Relaxed structures: Ti2BiSb3

In Ti2BiSb3, a fraction x of the Sb atoms was replaced by As. Every composition used one cell of 12 atoms with 6 of these sites, and the atoms and the lattice relaxed.

Ti2BiSb3 (Fmm2), relaxed in BEEF-vdW (VASP):
{"group": "Fmm2", "cell": {"a": 5.864, "b": 9.716, "c": 9.586}, "sites": [["Bi", "4a", 0, 0, 0.9009], ["Sb", "4a", 0, 0, 0.5898], ["Sb", "8c", 0, 0.1531, 0.2495], ["Ti", "8b", 0.25, 0.25, 0.0003]]}

Ti2BiSb3 (Fmm2), relaxed in LDA (VASP):
{"group": "Fmm2", "cell": {"a": 5.728, "b": 9.47, "c": 9.371}, "sites": [["Bi", "4a", 0, 0, 0.9018], ["Sb", "4a", 0, 0, 0.5901], ["Sb", "8c", 0, 0.1536, 0.2492], ["Ti", "8b", 0.25, 0.25, 0]]}

Ti2BiSb3 (Fmm2), relaxed in r2SCAN+rVV10 (our DFT code):
{"group": "Fmm2", "cell": {"a": 5.826, "b": 9.585, "c": 9.474}, "sites": [["Bi", "4a", 0, 0, 0.9006], ["Sb", "4a", 0, 0, 0.5914], ["Sb", "8c", 0, 0.1519, 0.2493], ["Ti", "8b", 0.25, 0.25, 0.4999]]}

Ti2BiSb3 (Fmm2), relaxed in HSE06 (our DFT code):
{"group": "Fmm2", "cell": {"a": 5.76, "b": 9.585, "c": 9.473}, "sites": [["Bi", "4a", 0, 0, 0.9001], ["Sb", "4a", 0, 0, 0.5921], ["Sb", "8c", 0, 0.1517, 0.2493], ["Ti", "8b", 0.25, 0.25, 0.4998]]}

Ti2BiSb3 (Fmm2), relaxed in HISS (our DFT code):
{"group": "Fmm2", "cell": {"a": 5.705, "b": 9.584, "c": 9.466}, "sites": [["Bi", "4a", 0, 0, 0.8996], ["Sb", "4a", 0, 0, 0.5927], ["Sb", "8c", 0, 0.1511, 0.2492], ["Ti", "8b", 0.25, 0.25, 0.4998]]}

Ti4Bi2Sb5As (Amm2), relaxed in PBEsol (our DFT code):
{"group": "Amm2", "cell": {"a": 5.746, "b": 9.393, "c": 9.351}, "sites": [["As", "2b", 0.5, 0, 0.0886], ["Bi", "2a", 0, 0, 0.9014], ["Bi", "2b", 0.5, 0, 0.3915], ["Sb", "2a", 0, 0, 0.5894], ["Sb", "4d", 0, 0.1533, 0.2524], ["Sb", "4e", 0.5, 0.1531, 0.7493], ["Ti", "8f", 0.2533, 0.2452, 0.0016]]}

Ti4Bi2Sb5As (Amm2), relaxed in BEEF-vdW (VASP):
{"group": "Amm2", "cell": {"a": 5.846, "b": 9.573, "c": 9.509}, "sites": [["As", "2b", 0.5, 0, 0.0882], ["Bi", "2a", 0, 0, 0.9009], ["Bi", "2b", 0.5, 0, 0.3912], ["Sb", "2a", 0, 0, 0.5889], ["Sb", "4d", 0, 0.1533, 0.2528], ["Sb", "4e", 0.5, 0.1529, 0.7495], ["Ti", "8f", 0.2533, 0.2452, 0.0017]]}

Ti4Bi2Sb5As (Amm2), relaxed in HSE06 (our DFT code):
{"group": "Amm2", "cell": {"a": 5.751, "b": 9.439, "c": 9.388}, "sites": [["As", "2b", 0.5, 0, 0.0906], ["Bi", "2a", 0, 0, 0.9], ["Bi", "2b", 0.5, 0, 0.3903], ["Sb", "2a", 0, 0, 0.5909], ["Sb", "4d", 0, 0.1518, 0.2529], ["Sb", "4e", 0.5, 0.1517, 0.7496], ["Ti", "8f", 0.2531, 0.2454, 0.001]]}

Ti4Bi2Sb5As (Amm2), relaxed in LDA (CP2K):
{"group": "Amm2", "cell": {"a": 5.726, "b": 9.331, "c": 9.301}, "sites": [["As", "2b", 0.5, 0, 0.089], ["Bi", "2a", 0, 0, 0.9016], ["Bi", "2b", 0.5, 0, 0.391], ["Sb", "2a", 0, 0, 0.5906], ["Sb", "4d", 0, 0.1529, 0.252], ["Sb", "4e", 0.5, 0.1529, 0.7492], ["Ti", "8f", 0.2536, 0.2453, 0.0016]]}

Ti2BiSbAs2 (Cm), relaxed in r2SCAN (our DFT code):
{"group": "Cm", "cell": {"a": 9.043, "b": 5.774, "c": 6.424, "beta": 134.49}, "sites": [["As", "2a", 0.083, 0.5, 0.9919], ["As", "2a", 0.4078, 0, 0.3082], ["Bi", "2a", 0.3857, 0.5, 0.9935], ["Sb", "2a", 0.1135, 0, 0.7196], ["Ti", "4b", 0.2502, 0.25, 0.4934]]}

Ti2BiSbAs2 (Cm), relaxed in PBEsol (our DFT code):
{"group": "Cm", "cell": {"a": 8.975, "b": 5.68, "c": 6.369, "beta": 134.47}, "sites": [["As", "2a", 0.0818, 0.5, 0.9921], ["As", "2a", 0.4093, 0, 0.3113], ["Bi", "2a", 0.3873, 0.5, 0.9946], ["Sb", "2a", 0.1112, 0, 0.7164], ["Ti", "4b", 0.2504, 0.25, 0.4928]]}

Ti2BiSbAs2 (Cm), relaxed in BEEF-vdW (VASP):
{"group": "Cm", "cell": {"a": 9.127, "b": 5.783, "c": 6.483, "beta": 134.43}, "sites": [["As", "2a", 0.0816, 0.5, 0.9923], ["As", "2a", 0.409, 0, 0.3104], ["Bi", "2a", 0.3867, 0.5, 0.9943], ["Sb", "2a", 0.1117, 0, 0.7165], ["Ti", "4b", 0.2507, 0.25, 0.4932]]}

Ti2BiSbAs2 (Cm), relaxed in LDA (VASP):
{"group": "Cm", "cell": {"a": 8.927, "b": 5.635, "c": 6.334, "beta": 134.49}, "sites": [["As", "2a", 0.0818, 0.5, 0.9924], ["As", "2a", 0.4094, 0, 0.312], ["Bi", "2a", 0.3884, 0.5, 0.995], ["Sb", "2a", 0.1102, 0, 0.7148], ["Ti", "4b", 0.2503, 0.2501, 0.4929]]}

Ti2BiSbAs2 (Cm), relaxed in r2SCAN+rVV10 (our DFT code):
{"group": "Cm", "cell": {"a": 9.013, "b": 5.744, "c": 6.403, "beta": 134.48}, "sites": [["As", "2a", 0.0829, 0.5, 0.9919], ["As", "2a", 0.4079, 0, 0.3085], ["Bi", "2a", 0.386, 0.5, 0.9937], ["Sb", "2a", 0.1132, 0, 0.7193], ["Ti", "4b", 0.2502, 0.25, 0.4933]]}

Ti2BiSbAs2 (Cm), relaxed in HSE06 (our DFT code):
{"group": "Cm", "cell": {"a": 9.009, "b": 5.689, "c": 6.399, "beta": 134.5}, "sites": [["As", "2a", 0.0831, 0.5, 0.991], ["As", "2a", 0.4082, 0, 0.308], ["Bi", "2a", 0.3853, 0.5, 0.9933], ["Sb", "2a", 0.1137, 0, 0.7199], ["Ti", "4b", 0.2501, 0.25, 0.4939]]}

Ti2BiSbAs2 (Cm), relaxed in HISS (our DFT code):
{"group": "Cm", "cell": {"a": 8.99, "b": 5.651, "c": 6.386, "beta": 134.5}, "sites": [["As", "2a", 0.0834, 0.5, 0.99], ["As", "2a", 0.4078, 0, 0.3066], ["Bi", "2a", 0.384, 0.5, 0.9925], ["Sb", "2a", 0.1153, 0, 0.7222], ["Ti", "4b", 0.25, 0.25, 0.4943]]}

Ti4Bi2SbAs5 (Pm), relaxed in PBEsol (our DFT code):
{"group": "Pm", "cell": {"a": 6.296, "b": 5.664, "c": 6.313, "beta": 91.35}, "sites": [["As", "1a", 0.1002, 0, 0.4079], ["As", "1a", 0.5827, 0, 0.585], ["As", "1b", 0.088, 0.5, 0.0791], ["As", "1b", 0.6087, 0.5, 0.9002], ["As", "1b", 0.897, 0.5, 0.612], ["Bi", "1a", 0.8881, 0, 0.8899], ["Bi", "1b", 0.3939, 0.5, 0.3868], ["Sb", "1a", 0.3981, 0, 0.1084], ["Ti", "2c", 0.249, 0.2527, 0.746], ["Ti", "2c", 0.7631, 0.2526, 0.2597]]}

Ti4Bi2SbAs5 (Pm), relaxed in BEEF-vdW (VASP):
{"group": "Pm", "cell": {"a": 6.409, "b": 5.768, "c": 6.424, "beta": 91.45}, "sites": [["As", "1a", 0.1007, 0, 0.4075], ["As", "1a", 0.5821, 0, 0.5849], ["As", "1b", 0.088, 0.5, 0.079], ["As", "1b", 0.609, 0.5, 0.9005], ["As", "1b", 0.8974, 0.5, 0.6123], ["Bi", "1a", 0.8875, 0, 0.8896], ["Bi", "1b", 0.3937, 0.5, 0.3861], ["Sb", "1a", 0.3984, 0, 0.1088], ["Ti", "2c", 0.2488, 0.2527, 0.746], ["Ti", "2c", 0.7632, 0.2525, 0.26]]}

Ti4Bi2SbAs5 (Pm), relaxed in HSE06 (our DFT code):
{"group": "Pm", "cell": {"a": 6.324, "b": 5.672, "c": 6.336, "beta": 91.3}, "sites": [["As", "1a", 0.1022, 0, 0.4064], ["As", "1a", 0.5844, 0, 0.5867], ["As", "1b", 0.0906, 0.5, 0.0808], ["As", "1b", 0.6118, 0.5, 0.8994], ["As", "1b", 0.8959, 0.5, 0.615], ["Bi", "1a", 0.8866, 0, 0.8883], ["Bi", "1b", 0.3931, 0.5, 0.385], ["Sb", "1a", 0.3971, 0, 0.1107], ["Ti", "2c", 0.2479, 0.2524, 0.7454], ["Ti", "2c", 0.7617, 0.2522, 0.2588]]}

Ti4Bi2SbAs5 (Pm), relaxed in LDA (CP2K):
{"group": "Pm", "cell": {"a": 6.252, "b": 5.62, "c": 6.269, "beta": 91.22}, "sites": [["As", "1a", 0.0994, 0, 0.4084], ["As", "1a", 0.5837, 0, 0.5857], ["As", "1b", 0.0886, 0.5, 0.08], ["As", "1b", 0.6085, 0.5, 0.8996], ["As", "1b", 0.8974, 0.5, 0.6112], ["Bi", "1a", 0.8879, 0, 0.8894], ["Bi", "1b", 0.3936, 0.5, 0.3868], ["Sb", "1a", 0.3974, 0, 0.1084], ["Ti", "2c", 0.2492, 0.2529, 0.7462], ["Ti", "2c", 0.763, 0.2527, 0.2594]]}

Ti2BiAs3 (Fmm2), relaxed in r2SCAN (our DFT code):
{"group": "Fmm2", "cell": {"a": 5.744, "b": 8.999, "c": 8.718}, "sites": [["As", "4a", 0, 0, 0.5831], ["As", "8c", 0, 0.1427, 0.2548], ["Bi", "4a", 0, 0, 0.8884], ["Ti", "8b", 0.25, 0.25, 0.0047]]}

Ti2BiAs3 (Fmm2), relaxed in PBEsol (our DFT code):
{"group": "Fmm2", "cell": {"a": 5.642, "b": 8.947, "c": 8.649}, "sites": [["As", "4a", 0, 0, 0.5816], ["As", "8c", 0, 0.1446, 0.2546], ["Bi", "4a", 0, 0, 0.8892], ["Ti", "8b", 0.25, 0.25, 0.0052]]}

Ti2BiAs3 (Fmm2), relaxed in BEEF-vdW (VASP):
{"group": "Fmm2", "cell": {"a": 5.745, "b": 9.111, "c": 8.799}, "sites": [["As", "4a", 0, 0, 0.5815], ["As", "8c", 0, 0.1446, 0.2548], ["Bi", "4a", 0, 0, 0.8888], ["Ti", "8b", 0.25, 0.25, 0.0053]]}

Ti2BiAs3 (Fmm2), relaxed in LDA (VASP):
{"group": "Fmm2", "cell": {"a": 5.595, "b": 8.897, "c": 8.607}, "sites": [["As", "4a", 0, 0, 0.5815], ["As", "8c", 0, 0.1452, 0.2544], ["Bi", "4a", 0, 0, 0.8901], ["Ti", "8b", 0.25, 0.25, 0.0051]]}

Ti2BiAs3 (Fmm2), relaxed in r2SCAN+rVV10 (our DFT code):
{"group": "Fmm2", "cell": {"a": 5.715, "b": 8.973, "c": 8.692}, "sites": [["As", "4a", 0, 0, 0.583], ["As", "8c", 0, 0.143, 0.2547], ["Bi", "4a", 0, 0, 0.8885], ["Ti", "8b", 0.25, 0.25, 0.0047]]}

Ti2BiAs3 (Fmm2), relaxed in HSE06 (our DFT code):
{"group": "Fmm2", "cell": {"a": 5.65, "b": 8.971, "c": 8.694}, "sites": [["As", "4a", 0, 0, 0.5837], ["As", "8c", 0, 0.1427, 0.2554], ["Bi", "4a", 0, 0, 0.8877], ["Ti", "8b", 0.25, 0.25, 0.0041]]}

Ti2BiAs3 (Fmm2), relaxed in HISS (our DFT code):
{"group": "Fmm2", "cell": {"a": 5.614, "b": 8.949, "c": 8.675}, "sites": [["As", "4a", 0, 0, 0.5845], ["As", "8c", 0, 0.1415, 0.2557], ["Bi", "4a", 0, 0, 0.8869], ["Ti", "8b", 0.25, 0.25, 0.0038]]}
